Relaxed structures from a DFT study of interstitial F in LiTaO3 (R3c)

They can include metastable forms and reference structures, such as a clean host or a free molecule. Learned potentials proposed many of the starting structures, and made any amorphous part.

A periodic cell (FLi16O48Ta16, charge +4, net moment 1 μB), relaxed in HSE06:
81
Lattice="5.1374 -8.8982 0 -5.1374 -8.8982 0 -5.1374 -2.9661 -9.201" pbc="T T T"
Li -5.023 -11.936 -9.159
Li -2.526 -7.467 -9.138
Ta -7.466 -10.347 -8.604
Ta -5.177 -14.772 -8.477
Ta -5.079 -5.99 -8.544
Ta -2.599 -10.395 -8.43
Li -5.302 -17.559 -8.168
O -4.056 -16.076 -7.561
O -4.524 -13.262 -7.514
O -4.205 -10.611 -7.451
O -7.078 -8.828 -7.51
O -1.977 -8.815 -7.525
O -4.483 -4.383 -7.481
O -6.744 -15.063 -7.443
O -1.612 -14.863 -7.449
O -6.736 -11.678 -7.446
O -1.51 -11.619 -7.365
O -4.161 -7.203 -7.438
O -4.126 -19.287 -7.124
Li -2.688 -13.205 -6.926
Li -5.119 -8.918 -6.807
Li -2.527 -4.482 -6.84
O -4.451 -18.222 -6.443
Ta -2.447 -16.096 -6.342
Ta -0.058 -12.181 -6.131
Ta -5.181 -11.892 -6.149
Ta -2.551 -7.461 -6.137
O -3.638 -17.936 -5.421
O -6.176 -13.185 -5.167
O -3.506 -12.167 -5.195
O -5.761 -10.365 -5.155
O -3.595 -8.736 -5.183
O -6.126 -7.673 -5.208
O -3.176 -5.916 -5.163
O -3.253 -14.887 -5.134
O -1.019 -13.361 -5.126
O -0.93 -7.72 -5.116
O -3.589 -3.21 -5.132
F -0.779 -10.525 -4.98
Li -5.173 -14.862 -4.703
Li -2.74 -10.451 -4.554
Li -5.081 -6.074 -4.551
Li -2.522 -1.671 -4.485
Ta -5.192 -8.918 -3.873
Ta -2.617 -13.361 -3.821
Ta -2.58 -4.502 -3.836
Ta -0.118 -8.827 -3.688
O -1.667 -18.012 -2.896
O -4.266 -13.526 -2.857
O -1.995 -11.837 -2.873
O -4.135 -10.18 -2.855
O 0.992 -10.161 -2.92
O -4.547 -7.361 -2.916
O 0.648 -7.372 -2.857
O -1.968 -2.922 -2.909
O -1.641 -14.676 -2.808
O 0.919 -13.58 -2.843
O -1.692 -9.053 -2.778
O -1.586 -5.78 -2.82
Li -5.202 -11.786 -2.421
Li -2.666 -7.37 -2.389
Li 0.002 -11.85 -2.29
Li 2.556 -7.462 -2.21
Ta -0.046 -14.855 -1.628
Ta 2.57 -10.403 -1.562
Ta 0.049 -5.846 -1.581
Ta -2.624 -10.373 -1.514
O -3.561 -11.741 -0.55
O 1.522 -11.666 -0.627
O -0.955 -10.599 -0.599
O 1.997 -8.849 -0.564
O -0.911 -7.299 -0.588
O 1.613 -6.15 -0.563
O -0.918 -1.729 -0.614
O -0.97 -16.105 -0.481
O -0.598 -13.367 -0.498
O -3.235 -8.886 -0.466
O -3.564 -6.232 -0.501
O -0.689 -4.437 -0.512
Li -5.199 -8.924 -0.207
Li 2.423 -13.359 -0.141

A periodic cell (FLi16O48Ta16, charge +3), relaxed in HSE06:
81
Lattice="5.1374 -8.8982 0 -5.1374 -8.8982 0 -5.1374 -2.9661 -9.201" pbc="T T T"
Li -7.679 -16.263 -9.146
Li -2.418 -16.051 -9.039
Ta -5.131 -14.836 -8.517
Ta -7.664 -10.454 -8.45
Ta -2.598 -10.388 -8.485
Ta -5.115 -5.908 -8.491
O -4.223 -19.468 -7.596
O -4.124 -16.138 -7.566
O -6.777 -15.085 -7.579
O -1.628 -15.038 -7.552
O -7.117 -8.846 -7.585
O -4.545 -13.303 -7.514
O -6.749 -11.751 -7.473
O -1.612 -11.707 -7.523
O -4.239 -10.578 -7.521
O -1.958 -8.867 -7.532
O -4.135 -7.199 -7.489
O -4.501 -4.358 -7.527
Li -7.731 -13.43 -7.214
Li -5.137 -17.781 -6.946
Li -2.597 -13.424 -6.937
Li -5.176 -8.823 -6.914
Ta -5.111 -11.822 -6.251
Ta -0.097 -11.847 -6.254
Ta -2.583 -16.326 -6.217
Ta -2.571 -7.43 -6.199
O -3.186 -14.749 -5.292
O -0.642 -10.309 -5.264
O -6.079 -7.659 -5.29
O -3.596 -17.571 -5.209
O -6.104 -13.204 -5.158
O -1.019 -13.141 -5.23
O -3.52 -12.039 -5.229
O -5.796 -10.355 -5.241
O -3.577 -8.717 -5.225
O -0.941 -7.598 -5.241
O -3.176 -5.865 -5.201
O -3.507 -3.086 -5.242
Li -5.147 -5.973 -4.82
Li -5.03 -14.913 -4.729
Li -2.598 -19.147 -4.567
Li -2.573 -10.336 -4.575
Ta -2.557 -4.279 -4.163
Ta -2.68 -13.301 -3.948
Ta -5.162 -8.918 -3.932
Ta -0.051 -8.902 -3.918
F 0.722 -13.474 -3.143
O -1.663 -18.013 -2.968
O -4.296 -13.578 -2.974
O -1.679 -9.139 -2.968
O -4.591 -7.308 -3.014
O 0.471 -7.29 -2.951
O -1.727 -14.713 -2.937
O -1.978 -11.848 -2.933
O -4.161 -10.18 -2.917
O 0.986 -10.14 -2.919
O -2.014 -2.939 -2.926
O -1.983 -5.712 -2.557
Li -2.737 -7.625 -2.366
Li 2.397 -7.535 -2.448
Li -0.047 -11.784 -2.275
Li -0.046 -2.97 -2.274
Ta -0.288 -14.906 -1.73
Ta -2.58 -10.399 -1.609
Ta 2.583 -10.357 -1.596
Ta 0.072 -5.937 -1.516
O -2.739 -5.199 -1.449
O -3.473 -6.244 -0.886
O -0.557 -13.326 -0.715
O -0.934 -10.611 -0.657
O -3.166 -8.829 -0.65
O 1.939 -8.79 -0.665
O -0.982 -16.162 -0.597
O -3.543 -11.662 -0.585
O 1.563 -11.615 -0.604
O 1.686 -6.11 -0.615
O -0.516 -4.355 -0.625
O -0.931 -1.678 -0.637
O -0.955 -7.215 -0.547
Li 0.021 -8.945 -0.165
Li -5.08 -8.923 -0.034

A periodic cell (FLi16O48Ta16, charge +2, net moment 1 μB), relaxed in HSE06:
81
Lattice="5.1374 -8.8982 0 -5.1374 -8.8982 0 -5.1374 -2.9661 -9.201" pbc="T T T"
Li -2.438 -16.036 -9.081
Ta -5.132 -14.807 -8.51
Ta -2.596 -10.381 -8.525
Ta -5.114 -5.918 -8.517
Ta -7.616 -10.51 -8.364
O -4.113 -16.136 -7.58
O -6.771 -15.058 -7.573
O -1.629 -15.063 -7.562
O -1.575 -11.659 -7.558
O -4.263 -10.58 -7.558
O -1.959 -8.849 -7.575
O -4.189 -19.514 -7.525
O -4.487 -13.303 -7.526
O -6.701 -11.832 -7.456
O -7.075 -8.898 -7.518
O -4.128 -7.222 -7.545
O -4.527 -4.388 -7.545
Li -2.526 -13.38 -6.972
Li -2.635 -4.547 -6.996
Li -5.134 -17.802 -6.931
Li -5.145 -8.831 -6.915
Ta -2.585 -16.306 -6.207
Ta -0.021 -11.854 -6.202
Ta -5.066 -11.806 -6.238
Ta -2.555 -7.431 -6.228
O -3.208 -14.764 -5.271
O -1.038 -13.171 -5.266
O -0.641 -10.323 -5.253
O -6.072 -7.617 -5.252
O -0.93 -7.626 -5.26
O -3.183 -5.851 -5.296
O -3.493 -3.17 -5.264
O -3.583 -17.604 -5.237
O -6.059 -13.183 -5.203
O -3.469 -12.016 -5.238
O -5.748 -10.337 -5.228
O -3.581 -8.691 -5.233
Li -5.125 -5.91 -4.879
Li -5.081 -14.899 -4.612
Li -2.548 -10.308 -4.575
Li 2.55 -10.348 -4.596
Ta -2.421 -4.413 -4.071
Ta -2.645 -13.275 -3.953
Ta -5.147 -8.868 -3.911
Ta -0.01 -8.903 -3.922
F 0.752 -13.444 -3.197
O -1.644 -17.992 -2.956
O -1.679 -14.687 -2.967
O -4.245 -13.554 -2.967
O -1.654 -9.131 -2.964
O -1.633 -5.748 -2.959
O -1.994 -2.928 -2.956
O -1.965 -11.825 -2.935
O -4.142 -10.15 -2.92
O 1.004 -10.18 -2.947
O -4.494 -7.289 -2.934
O 0.557 -7.348 -2.946
Li -2.537 -7.467 -2.488
Li -0.044 -11.766 -2.288
Li 2.427 -7.476 -2.326
Li -0.018 -2.94 -2.282
Ta -0.258 -14.838 -1.749
Ta -2.582 -10.356 -1.601
Ta 2.572 -10.368 -1.617
Ta -0.052 -5.907 -1.604
O -3.352 -5.373 -1.149
O -1.109 -16.138 -0.699
O -0.626 -13.285 -0.721
O -0.934 -10.581 -0.651
O 1.912 -8.834 -0.665
O -0.628 -4.355 -0.667
O -0.94 -1.682 -0.652
O -3.575 -11.671 -0.639
O 1.546 -11.644 -0.647
O -3.182 -8.825 -0.612
O -1.108 -7.191 -0.619
O 1.567 -6.146 -0.64
O 1.34 -15.195 -0.36
Li 0.023 -8.911 -0.169
Li 0 -17.787 -0.008
Li 2.547 -4.429 -0.007

A periodic cell (FLi16O48Ta16, charge +1), relaxed in HSE06:
81
Lattice="5.1374 -8.8982 0 -5.1374 -8.8982 0 -5.1374 -2.9661 -9.201" pbc="T T T"
Ta -5.149 -14.803 -8.524
Ta -2.572 -10.376 -8.543
Ta -5.139 -5.921 -8.526
Ta -7.652 -10.466 -8.408
O -1.652 -15.063 -7.584
O -6.785 -15.038 -7.57
O -4.24 -10.565 -7.562
O -1.945 -8.846 -7.577
O -4.138 -7.222 -7.555
O -4.171 -19.554 -7.461
O -4.141 -16.094 -7.548
O -4.497 -13.287 -7.548
O -6.706 -11.784 -7.488
O -1.579 -11.66 -7.547
O -7.066 -8.886 -7.517
O -4.542 -4.404 -7.549
Li -5.114 -17.8 -6.97
Li -2.628 -4.499 -7.015
Li -2.549 -13.375 -6.948
Li -5.149 -8.836 -6.912
Ta -5.059 -11.798 -6.259
Ta -2.59 -16.306 -6.225
Ta -0.02 -11.864 -6.19
Ta -2.565 -7.42 -6.233
O -3.594 -17.603 -5.257
O -3.195 -14.773 -5.253
O -1.026 -13.194 -5.257
O -3.585 -8.701 -5.254
O -6.078 -7.619 -5.262
O -0.94 -7.624 -5.264
O -3.197 -5.87 -5.269
O -3.494 -3.182 -5.254
O -6.073 -13.173 -5.24
O -3.48 -12.041 -5.247
O -5.761 -10.339 -5.242
O -0.651 -10.342 -5.231
Li -5.147 -5.947 -4.765
Li -2.594 -19.247 -4.618
Li -5.09 -14.876 -4.608
Li -2.563 -10.339 -4.577
Ta -2.408 -4.416 -4.074
Ta -2.594 -13.313 -3.924
Ta -5.156 -8.871 -3.923
Ta -0.019 -8.889 -3.923
F 0.792 -13.435 -3.149
O -1.652 -18.001 -2.969
O -4.211 -13.551 -2.955
O -1.959 -11.798 -2.953
O 0.993 -10.185 -2.957
O -1.656 -9.089 -2.955
O -4.533 -7.311 -2.96
O -1.545 -5.744 -3.025
O -1.983 -2.937 -2.955
O -1.595 -14.634 -2.932
O -4.148 -10.16 -2.939
O 0.602 -7.362 -2.946
Li -2.562 -7.352 -2.375
Li -0.044 -11.779 -2.288
Li 2.513 -7.427 -2.324
Li -0.008 -2.945 -2.288
Ta -0.122 -14.833 -1.65
Ta 2.558 -10.36 -1.625
Ta -2.586 -10.345 -1.614
Ta -0.031 -5.915 -1.622
O -3.324 -5.591 -1.235
O -1.109 -16.159 -0.707
O -0.646 -13.252 -0.718
O -3.583 -11.659 -0.651
O 1.533 -11.64 -0.657
O -0.946 -10.56 -0.654
O 1.904 -8.843 -0.657
O -0.628 -4.367 -0.685
O -0.952 -1.679 -0.658
O -3.195 -8.825 -0.625
O -1.088 -7.192 -0.637
O 1.578 -6.135 -0.639
O 1.196 -15.181 -0.135
Li 0.008 -8.901 -0.122
Li -0.001 -17.788 -0.006
Li -2.591 -13.321 -0.037
Li 2.616 -13.176 -0.029

A periodic cell (FLi16O48Ta16, net moment 1 μB), relaxed in HSE06:
81
Lattice="5.1374 -8.8982 0 -5.1374 -8.8982 0 -5.1374 -2.9661 -9.201" pbc="T T T"
Li -2.586 -16.327 -9.153
Li -5.114 -11.877 -9.185
Li -0.005 -11.87 -9.158
Li -2.557 -7.429 -9.187
Ta -5.141 -14.831 -8.485
Ta -7.703 -10.413 -8.484
Ta -2.552 -10.404 -8.455
Ta -5.145 -5.951 -8.459
O -4.189 -19.546 -7.509
O -4.135 -16.157 -7.528
O -1.647 -15.093 -7.497
O -6.768 -15.038 -7.515
O -4.491 -13.31 -7.525
O -6.666 -11.701 -7.53
O -1.524 -11.718 -7.541
O -4.174 -10.592 -7.484
O -7.084 -8.885 -7.512
O -1.897 -8.841 -7.512
O -4.124 -7.249 -7.502
O -4.547 -4.422 -7.462
Li -5.088 -17.8 -7.023
Li -2.54 -13.364 -6.874
Li -5.132 -8.918 -6.855
Li -2.58 -4.434 -6.866
Ta -2.591 -16.35 -6.179
Ta -5.128 -11.889 -6.174
Ta 0.004 -11.911 -6.15
Ta -2.547 -7.421 -6.168
O -0.961 -10.129 -5.609
O -3.38 -3.27 -5.371
O -1.067 -13.248 -5.291
O -3.618 -17.712 -5.241
O -3.239 -14.852 -5.202
O -6.095 -13.193 -5.191
O -3.493 -12.105 -5.208
O -5.746 -10.351 -5.209
O -3.578 -8.709 -5.215
O -6.104 -7.661 -5.202
O -0.935 -7.567 -5.165
O -3.202 -5.903 -5.207
Li -0.013 -14.862 -4.578
Li -7.661 -10.435 -4.602
Li -2.685 -10.38 -4.556
Li -0.012 -5.917 -4.536
F -0.09 -11.219 -4.201
Ta -2.588 -13.395 -3.885
Ta -5.134 -8.896 -3.866
Ta 0.014 -8.863 -3.875
Ta -2.576 -4.461 -3.901
O -1.629 -9.196 -2.962
O -1.576 -17.992 -2.859
O -1.554 -14.683 -2.929
O -4.231 -13.602 -2.922
O 0.933 -13.557 -2.935
O -4.126 -10.218 -2.916
O -4.479 -7.363 -2.926
O 0.59 -7.358 -2.934
O -1.576 -5.738 -2.894
O -1.989 -2.887 -2.948
O -2.046 -11.91 -2.844
O 1.099 -9.944 -2.73
Li 0.004 -11.839 -2.325
Li -2.553 -7.436 -2.289
Li -0.014 -2.976 -2.306
Li 2.579 -7.433 -2.231
Ta 0.014 -14.835 -1.584
Ta -2.581 -10.416 -1.572
Ta -0.01 -5.923 -1.557
Ta 2.594 -10.385 -1.545
O -0.992 -16.116 -0.607
O -0.615 -13.302 -0.625
O -3.574 -11.698 -0.571
O 1.58 -11.695 -0.605
O -0.925 -10.609 -0.629
O -3.198 -8.868 -0.625
O -1.006 -7.265 -0.63
O -3.499 -6.157 -0.604
O 1.629 -6.161 -0.606
O -0.643 -4.411 -0.597
O -0.888 -1.71 -0.589
O 1.997 -8.848 -0.544

A periodic cell (FLi16O48Ta16, charge -1), relaxed in HSE06:
81
Lattice="5.1374 -8.8982 0 -5.1374 -8.8982 0 -5.1374 -2.9661 -9.201" pbc="T T T"
Li -5.142 -11.856 -9.193
Li -7.69 -7.418 -9.186
Li -2.574 -7.435 -9.193
Li 0 -11.866 -9.037
Ta -5.142 -14.833 -8.471
Ta -7.721 -10.404 -8.46
Ta -2.549 -10.39 -8.458
Ta -5.146 -5.907 -8.456
O -1.68 -15.089 -7.552
O -6.647 -11.704 -7.55
O -1.958 -8.791 -7.566
O -4.174 -19.561 -7.483
O -4.161 -16.162 -7.521
O -6.782 -15.009 -7.526
O -4.474 -13.312 -7.528
O -1.528 -11.63 -7.472
O -4.188 -10.58 -7.501
O -7.074 -8.877 -7.507
O -4.159 -7.231 -7.497
O -4.586 -4.4 -7.473
Li -2.493 -13.337 -6.911
Li -0.027 -8.97 -6.932
Li -5.14 -8.901 -6.875
Li -2.626 -4.397 -6.911
Ta -2.587 -16.326 -6.184
Ta -5.122 -11.882 -6.183
Ta -2.565 -7.401 -6.185
Ta -0.001 -11.855 -5.977
O -1.149 -13.307 -5.402
O -0.683 -10.126 -5.435
O -3.309 -3.239 -5.417
O -3.558 -17.652 -5.217
O -3.26 -14.842 -5.203
O -6.066 -13.194 -5.195
O -3.488 -12.055 -5.214
O -5.753 -10.345 -5.222
O -3.568 -8.708 -5.218
O -6.086 -7.635 -5.216
O -0.954 -7.546 -5.196
O -3.227 -5.884 -5.227
Li -0.035 -14.851 -4.608
Li -7.665 -10.411 -4.602
Li -2.567 -10.335 -4.61
Li -0.001 -5.934 -4.513
F 0 -11.822 -3.993
Ta -2.583 -13.369 -3.915
Ta -5.14 -8.902 -3.874
Ta -0.009 -8.885 -3.922
Ta -2.558 -4.456 -3.917
O -4.219 -13.595 -2.952
O -1.642 -9.179 -2.956
O 0.597 -7.347 -2.956
O -1.99 -2.887 -2.955
O -1.614 -17.984 -2.896
O -1.521 -14.64 -2.946
O 1.053 -13.687 -2.856
O -4.163 -10.208 -2.898
O -4.489 -7.399 -2.903
O -1.542 -5.745 -2.944
O -2.115 -11.886 -2.834
O 1.055 -10.005 -2.834
Li -2.541 -7.419 -2.282
Li 2.543 -7.402 -2.275
Li -0.014 -2.994 -2.278
Li -0.035 -11.895 -2.203
Ta 0.02 -14.854 -1.576
Ta -2.591 -10.395 -1.575
Ta 2.569 -10.366 -1.573
Ta -0.004 -5.932 -1.582
O -0.998 -16.142 -0.603
O -0.612 -13.3 -0.639
O -3.585 -11.678 -0.565
O 1.558 -11.681 -0.626
O -0.937 -10.609 -0.631
O -3.204 -8.856 -0.612
O 1.959 -8.849 -0.57
O -1.014 -7.248 -0.643
O -3.508 -6.161 -0.57
O 1.64 -6.155 -0.642
O -0.631 -4.397 -0.64
O -0.932 -1.692 -0.605

A periodic cell (FLi16O48Ta16, charge +5), relaxed in DD-RSH-CAM:
81
Lattice="5.1374 -8.8982 0 -5.1374 -8.8982 0 -5.1374 -2.9661 -9.201" pbc="T T T"
Li -5.102 -3.042 -9.146
Ta -2.513 -10.427 -8.554
Ta -7.757 -10.298 -8.481
Ta -5.135 -5.983 -8.467
Ta -5.05 -14.854 -8.424
O -4.171 -19.533 -7.471
O -6.731 -15.102 -7.489
O -1.634 -15.117 -7.533
O -6.814 -11.761 -7.478
O -4.083 -7.23 -7.508
O -4.576 -4.433 -7.46
O -4.139 -16.203 -7.437
O -4.477 -13.371 -7.351
O -1.593 -11.653 -7.373
O -4.153 -10.733 -7.439
O -1.991 -8.962 -7.381
O -7.025 -8.916 -7.394
Li -2.488 -13.401 -7.167
Li -4.962 -8.942 -7.092
Li -2.708 -4.544 -6.854
Li -0.029 -8.996 -6.844
Ta -5.39 -11.862 -6.349
Ta -2.634 -16.386 -6.245
Ta -2.491 -7.373 -6.209
Ta 0.04 -11.902 -6.148
Li -2.268 -10.164 -5.929
O -3.178 -14.781 -5.175
O -5.715 -10.348 -5.195
O -0.537 -10.315 -5.231
O -3.64 -8.75 -5.226
O -6.083 -7.454 -5.163
O -3.151 -5.904 -5.201
O -3.507 -3.261 -5.157
O -3.526 -17.584 -5.124
O -6.092 -13.158 -5.141
O -0.967 -7.696 -5.136
O -1.07 -13.082 -5.049
O -3.47 -11.627 -4.889
Li -4.977 -5.788 -4.66
Li -0.019 -5.966 -4.553
Li 2.543 -10.446 -4.508
O -3.233 -10.678 -4.133
Ta -5.287 -8.67 -4.054
Ta -2.509 -4.503 -3.856
Ta -2.474 -13.704 -3.809
Ta 0.004 -8.963 -3.839
O -4.037 -10.553 -3.153
O -1.57 -18.09 -2.914
O 0.954 -13.702 -2.908
O -4.093 -13.577 -2.876
O 1.047 -10.227 -2.882
O 0.613 -7.416 -2.861
O -1.504 -5.779 -2.87
O -1.542 -14.882 -2.811
O -1.602 -9.247 -2.796
O -4.457 -7.511 -2.834
O -1.963 -2.989 -2.841
F -1.82 -12.009 -2.692
Li -2.531 -7.48 -2.485
Li 0.189 -11.97 -2.323
Li 2.503 -7.593 -2.252
Li -0.061 -3.225 -2.167
Ta 2.638 -10.427 -1.583
Ta 0.068 -14.863 -1.515
Ta 0.016 -6.017 -1.545
Ta -2.406 -10.318 -1.353
O -0.549 -13.331 -0.59
O -3.548 -11.64 -0.629
O -3.184 -8.866 -0.551
O 2.009 -8.866 -0.626
O 1.655 -6.193 -0.553
O -0.555 -4.423 -0.621
O -0.907 -1.74 -0.591
O -0.918 -16.162 -0.497
O 1.571 -11.668 -0.54
O -0.97 -7.256 -0.513
O -3.44 -6.123 -0.546
O -0.863 -10.542 -0.425
Li 0.127 -8.851 -0.152
Li -2.465 -4.379 -0.174
Li -2.573 -13.354 -0.054

A periodic cell (FLi16O48Ta16, charge +4, net moment 1 μB), relaxed in DD-RSH-CAM:
81
Lattice="5.1374 -8.8982 0 -5.1374 -8.8982 0 -5.1374 -2.9661 -9.201" pbc="T T T"
Li -5.019 -11.938 -9.166
Li -2.524 -7.47 -9.145
Ta -7.467 -10.339 -8.606
Ta -5.172 -14.776 -8.475
Ta -5.076 -5.986 -8.545
Ta -2.595 -10.395 -8.431
Li -5.312 -17.549 -8.168
O -4.048 -16.062 -7.559
O -4.54 -13.262 -7.513
O -7.089 -8.824 -7.516
O -1.992 -8.814 -7.528
O -4.5 -4.382 -7.473
O -6.728 -15.076 -7.436
O -1.601 -14.872 -7.444
O -6.73 -11.654 -7.442
O -1.509 -11.607 -7.356
O -4.191 -10.626 -7.447
O -4.151 -7.184 -7.437
O -4.126 -19.291 -7.102
Li -2.696 -13.203 -6.937
Li -5.115 -8.917 -6.813
Li -2.523 -4.48 -6.848
O -4.44 -18.232 -6.444
Ta -2.444 -16.095 -6.35
Ta -5.181 -11.891 -6.15
Ta -0.063 -12.183 -6.127
Ta -2.55 -7.459 -6.141
O -3.66 -17.944 -5.436
O -6.185 -13.168 -5.168
O -3.517 -12.183 -5.193
O -3.603 -8.72 -5.184
O -6.137 -7.688 -5.211
O -3.156 -5.922 -5.155
O -3.235 -14.893 -5.133
O -1.027 -13.346 -5.12
O -5.744 -10.369 -5.149
O -0.94 -7.739 -5.111
O -3.604 -3.229 -5.123
F -0.762 -10.523 -4.977
Li -5.169 -14.863 -4.722
Li -2.74 -10.455 -4.567
Li -5.08 -6.078 -4.558
Li -2.521 -1.686 -4.488
Ta -5.193 -8.919 -3.876
Ta -2.619 -13.362 -3.819
Ta -2.578 -4.502 -3.836
Ta -0.124 -8.829 -3.681
O -1.656 -18.026 -2.893
O -4.256 -13.54 -2.852
O -2.013 -11.835 -2.878
O -4.131 -10.164 -2.853
O 0.995 -10.143 -2.914
O -4.565 -7.361 -2.914
O 0.629 -7.375 -2.852
O -1.984 -2.922 -2.909
O -1.633 -14.657 -2.799
O 0.933 -13.597 -2.833
O -1.687 -9.06 -2.77
O -1.58 -5.765 -2.815
Li -5.205 -11.782 -2.44
Li -2.67 -7.366 -2.407
Li 0.006 -11.851 -2.293
Li 2.555 -7.462 -2.219
Ta -0.047 -14.854 -1.625
Ta 2.572 -10.401 -1.563
Ta 0.052 -5.846 -1.58
Ta -2.624 -10.374 -1.512
O 1.517 -11.651 -0.626
O -0.966 -10.618 -0.596
O 2.014 -8.85 -0.56
O -0.92 -7.282 -0.582
O 1.605 -6.165 -0.561
O -0.927 -1.738 -0.613
O -0.972 -16.093 -0.473
O -0.583 -13.373 -0.488
O -3.567 -11.721 -0.544
O -3.218 -8.886 -0.466
O -3.573 -6.242 -0.497
O -0.667 -4.437 -0.509
Li 2.419 -13.357 -0.155
Li -5.196 -8.924 -0.229

A periodic cell (FLi16O48Ta16, charge +3), relaxed in DD-RSH-CAM:
81
Lattice="5.1374 -8.8982 0 -5.1374 -8.8982 0 -5.1374 -2.9661 -9.201" pbc="T T T"
Li -7.684 -16.257 -9.148
Li -2.42 -16.045 -9.054
Ta -5.132 -14.836 -8.52
Ta -7.66 -10.452 -8.451
Ta -2.601 -10.386 -8.478
Ta -5.118 -5.911 -8.492
O -4.213 -19.487 -7.596
O -4.117 -16.122 -7.564
O -6.776 -15.093 -7.578
O -1.627 -15.056 -7.559
O -7.135 -8.848 -7.58
O -4.564 -13.306 -7.509
O -6.742 -11.734 -7.473
O -1.6 -11.691 -7.517
O -4.227 -10.6 -7.513
O -1.976 -8.866 -7.527
O -4.127 -7.182 -7.487
O -4.518 -4.36 -7.528
Li -7.734 -13.425 -7.24
Li -5.135 -17.784 -6.958
Li -2.597 -13.43 -6.949
Li -5.175 -8.819 -6.921
Ta -0.097 -11.847 -6.251
Ta -2.583 -16.328 -6.22
Ta -5.112 -11.822 -6.248
Ta -2.571 -7.429 -6.2
O -3.166 -14.75 -5.286
O -0.622 -10.308 -5.261
O -6.087 -7.673 -5.29
O -3.604 -17.557 -5.208
O -6.115 -13.186 -5.155
O -1.023 -13.13 -5.227
O -3.531 -12.061 -5.223
O -5.779 -10.354 -5.241
O -3.587 -8.697 -5.222
O -0.947 -7.607 -5.236
O -3.164 -5.868 -5.194
O -3.518 -3.107 -5.233
Li -5.148 -5.979 -4.831
Li -5.02 -14.916 -4.745
Li -2.601 -19.142 -4.575
Li -2.574 -10.331 -4.585
Ta -2.56 -4.279 -4.161
Ta -2.675 -13.299 -3.944
Ta -5.164 -8.922 -3.934
Ta -0.052 -8.903 -3.916
F 0.741 -13.494 -3.124
O -1.66 -18.028 -2.968
O -4.284 -13.598 -2.972
O -1.678 -9.142 -2.967
O -4.617 -7.315 -3.01
O -1.711 -14.694 -2.931
O -1.999 -11.844 -2.931
O -4.149 -10.16 -2.913
O 0.993 -10.122 -2.917
O 0.46 -7.291 -2.947
O -2.036 -2.943 -2.919
Li 2.4 -7.536 -2.464
O -1.988 -5.689 -2.533
Li -2.746 -7.616 -2.377
Li -0.051 -11.786 -2.283
Li -0.046 -2.975 -2.283
Ta -0.285 -14.902 -1.722
Ta -2.577 -10.4 -1.61
Ta 2.576 -10.361 -1.596
Ta 0.072 -5.941 -1.507
O -2.727 -5.22 -1.443
O -3.466 -6.245 -0.906
O -0.537 -13.328 -0.71
O -0.942 -10.623 -0.657
O -3.15 -8.821 -0.658
O 1.959 -8.79 -0.662
O -0.99 -16.146 -0.588
O -3.555 -11.642 -0.582
O 1.55 -11.598 -0.601
O 1.678 -6.125 -0.608
O -0.499 -4.357 -0.623
O -0.94 -1.696 -0.639
O -0.952 -7.207 -0.534
Li 0.028 -8.951 -0.181
Li -5.076 -8.925 -0.046

A periodic cell (FLi16O48Ta16, charge +2, net moment 1 μB), relaxed in DD-RSH-CAM:
81
Lattice="5.1374 -8.8982 0 -5.1374 -8.8982 0 -5.1374 -2.9661 -9.201" pbc="T T T"
Li -2.433 -16.021 -9.091
Ta -5.133 -14.808 -8.513
Ta -2.596 -10.382 -8.528
Ta -5.113 -5.915 -8.518
Ta -7.614 -10.513 -8.362
O -4.105 -16.119 -7.582
O -6.76 -15.071 -7.572
O -1.62 -15.08 -7.565
O -1.568 -11.643 -7.554
O -4.246 -10.596 -7.552
O -1.98 -8.851 -7.571
O -4.179 -19.53 -7.523
O -4.506 -13.307 -7.524
O -7.092 -8.903 -7.515
O -4.122 -7.206 -7.543
O -4.544 -4.393 -7.542
O -6.695 -11.813 -7.447
Li -2.525 -13.386 -6.982
Li -2.635 -4.547 -7.007
Li -5.132 -17.803 -6.939
Li -5.147 -8.829 -6.923
Ta -2.586 -16.308 -6.21
Ta -0.019 -11.858 -6.2
Ta -5.067 -11.811 -6.239
Ta -2.552 -7.426 -6.23
O -3.189 -14.77 -5.269
O -1.042 -13.156 -5.259
O -6.081 -7.629 -5.252
O -0.942 -7.638 -5.258
O -3.167 -5.853 -5.293
O -3.508 -3.185 -5.256
O -3.59 -17.587 -5.235
O -6.069 -13.166 -5.197
O -3.482 -12.034 -5.235
O -5.726 -10.34 -5.226
O -0.624 -10.325 -5.25
O -3.586 -8.669 -5.229
Li -5.125 -5.91 -4.899
Li -5.077 -14.902 -4.62
Li -2.548 -10.305 -4.582
Li 2.548 -10.345 -4.602
Ta -2.426 -4.41 -4.07
Ta -2.644 -13.279 -3.953
Ta -5.151 -8.869 -3.914
Ta -0.008 -8.899 -3.924
F 0.764 -13.463 -3.187
O -1.631 -18.003 -2.954
O -1.664 -14.667 -2.954
O -4.235 -13.569 -2.965
O -1.644 -9.142 -2.963
O -1.633 -5.729 -2.957
O -2.015 -2.93 -2.956
O -1.985 -11.826 -2.932
O 1.009 -10.16 -2.945
O -4.134 -10.129 -2.919
O 0.54 -7.35 -2.943
O -4.515 -7.289 -2.928
Li -2.536 -7.469 -2.512
Li -0.046 -11.764 -2.298
Li 2.421 -7.477 -2.331
Li -0.018 -2.94 -2.286
Ta -0.256 -14.837 -1.739
Ta -2.582 -10.354 -1.6
Ta 2.573 -10.367 -1.621
Ta -0.055 -5.908 -1.608
O -3.356 -5.381 -1.126
O -1.113 -16.115 -0.695
O -0.609 -13.286 -0.722
O 1.929 -8.836 -0.664
O -0.611 -4.358 -0.665
O -0.951 -1.697 -0.651
O -3.582 -11.655 -0.638
O 1.541 -11.625 -0.643
O -0.944 -10.593 -0.65
O -3.164 -8.83 -0.605
O -1.116 -7.173 -0.616
O 1.551 -6.161 -0.637
O 1.339 -15.212 -0.367
Li 0.03 -8.917 -0.187
Li -5.137 -8.895 -0.01
Li 2.544 -4.426 -0.01
